Relaxed structures: PdNi7

The amount of Pt in PdNi7 was varied, by putting it in place of one Ni atom (site 3 of 4) in cells of 32, 16 and 8 atoms. In each cell the atoms and the lattice relaxed.

PdNi7 (P4/mmm), spin-polarized, relaxed in LDA (Quantum ESPRESSO):
{"group": "P4/mmm", "cell": {"a": 2.494, "c": 13.665}, "sites": [["Ni", "1b", 0, 0, 0.5], ["Ni", "2g", 0, 0, 0.2587], ["Ni", "2h", 0.5, 0.5, 0.1391], ["Ni", "2h", 0.5, 0.5, 0.3793], ["Pd", "1a", 0, 0, 0]]}

Pt substituting for Ni (site 3 of 4) in PdNi7 (P4/mmm), 3.57% Pt, spin-polarized, relaxed in PBEsol (our DFT code):
{"group": "I4mm", "cell": {"a": 5.055, "c": 27.907}, "sites": [["Ni", "2a", 0, 0, 0.0624], ["Ni", "2a", 0, 0, 0.1806], ["Ni", "2a", 0, 0, 0.3182], ["Ni", "2a", 0, 0, 0.5615], ["Ni", "2a", 0, 0, 0.6809], ["Ni", "2a", 0, 0, 0.8173], ["Ni", "2a", 0, 0, 0.9395], ["Ni", "4b", 0, 0.5, 0.0618], ["Ni", "4b", 0, 0.5, 0.1808], ["Ni", "4b", 0, 0.5, 0.3179], ["Ni", "4b", 0, 0.5, 0.4395], ["Ni", "8c", 0.2454, 0.2454, 0.002], ["Ni", "8c", 0.2455, 0.2455, 0.8771], ["Ni", "8c", 0.2494, 0.2494, 0.6215], ["Pd", "8c", 0.2498, 0.2498, 0.2493], ["Pt", "2a", 0, 0, 0.4396]]}

Pt substituting for Ni (site 3 of 4) in PdNi7 (P4/mmm), 7.14% Pt, spin-polarized, relaxed in PBEsol (our DFT code):
16
Lattice="-2.5401 2.5401 0 -2.5401 -2.5401 0 2.5401 0 13.9965" pbc="T T T"
Ni -1.27 -1.27 1.859
Ni -1.27 1.27 1.863
Ni -2.54 0 3.504
Ni 0 0 3.504
Pt -1.27 -1.27 5.307
Ni -1.27 1.27 5.302
Ni -2.54 0 7.109
Ni 0 0 7.109
Ni -1.27 -1.27 8.77
Ni -1.27 1.27 8.766
Ni -2.54 0 10.419
Ni 0 0 10.419
Ni -1.27 -1.27 12.061
Ni -1.27 1.27 12.059
Pd -2.54 0 13.959
Pd 0 0 13.959

Pt substituting for Ni (site 3 of 4) in PdNi7 (P4/mmm), 14.3% Pt, spin-polarized, relaxed in PBEsol (our DFT code):
8
Lattice="2.5994 0 0 0 2.5994 0 0 0 13.7675" pbc="T T T"
Ni 1.3 1.3 1.781
Ni 0 0 3.37
Pt 1.3 1.3 5.22
Ni 0 0 7.073
Ni 1.3 1.3 8.68
Ni 0 0 10.272
Ni 1.3 1.3 11.856
Pd 0 0 13.703

Pt substituting for Ni (site 3 of 4) in PdNi7 (P4/mmm), 14.3% Pt, spin-polarized, relaxed in LDA (Quantum ESPRESSO):
8
Lattice="2.5776 0 0 0 2.5776 0 0 0 13.5746" pbc="T T T"
Ni 1.289 1.289 1.758
Ni 0 0 3.317
Pt 1.289 1.289 5.15
Ni 0 0 6.985
Ni 1.289 1.289 8.563
Ni 0 0 10.126
Ni 1.289 1.289 11.68
Pd 0 0 13.507

Pt substituting for Ni (site 3 of 4) in PdNi7 (P4/mmm), 14.3% Pt, spin-polarized, relaxed in HSE06 (our DFT code) (doubtful):
8
Lattice="2.707 0 0 0 2.707 0 0 0 13.5604" pbc="T T T"
Ni 1.353 1.353 1.739
Ni 0 0 3.34
Pt 1.353 1.353 5.154
Ni 0 0 6.962
Ni 1.353 1.353 8.585
Ni 0 0 10.07
Ni 1.353 1.353 11.684
Pd 0 0 13.488
